Crystal record: KScCuO3 (Imm2)

The starting structure is that of Sr2CuO3 (Immm), with Sr replaced by equal parts of K and Sc in one ordered arrangement.

We optimised the atoms and lattice with plane-wave PBEsol, keeping the symmetry. For comparison we relaxed it with the machine-learned potential SevenNet-0.

Computing times, on virtual CPUs of a shared Intel Xeon (Granite Rapids) server
Method | k-points | One run
PBEsol | 11×11×11 | 2.4 min on 1 CPU
r2SCAN | 11×11×11 | 92 s on 2 CPUs
SevenNet-0 | n/a | under 1 s on 1 CPU
One run is the wall time to compute the 6-atom cell from scratch, at fixed geometry with those k-points, plus any analysis of its bands, orbitals and charges, which differs between methods.

A machine-learned potential finds that this structure, once disturbed, distorts and gains at least 206 meV per atom. The density of states is a broadened average over interpolated bands, and can be 20% or more from the value at the Fermi level itself.

The crystal is orthorhombic (Imm2). Its primitive cell in JSON:
{"lattice_angstrom": [[-3.2068, 0.0, 0.0], [0.0, 3.8941, 0.0], [1.6034, -1.9471, -5.8124]], "species": ["O", "O", "O", "K", "Sc", "Cu"], "fractional": [[0.9737, 0.9737, 0.9473], [0.8486, 0.3486, 0.6972], [0.1793, 0.6793, 0.3587], [0.6449, 0.1449, 0.2897], [0.3453, 0.8453, 0.6907], [0.0082, 0.5082, 0.0163]]}

Property | PBEsol | SevenNet-0
Formation energy (eV/atom) | −1.817 | −1.786
Volume per atom (Å³) | 12.10 | 12.63
Density of states at E_F (states/eV per atom) | 0.17 | n/a

It has no band gap in PBEsol, and the states at the Fermi level are mainly O p and Cu d.

At 0 K, SevenNet-0 finds it unstable, with imaginary vibration at the zone centre (down to 268i cm⁻¹).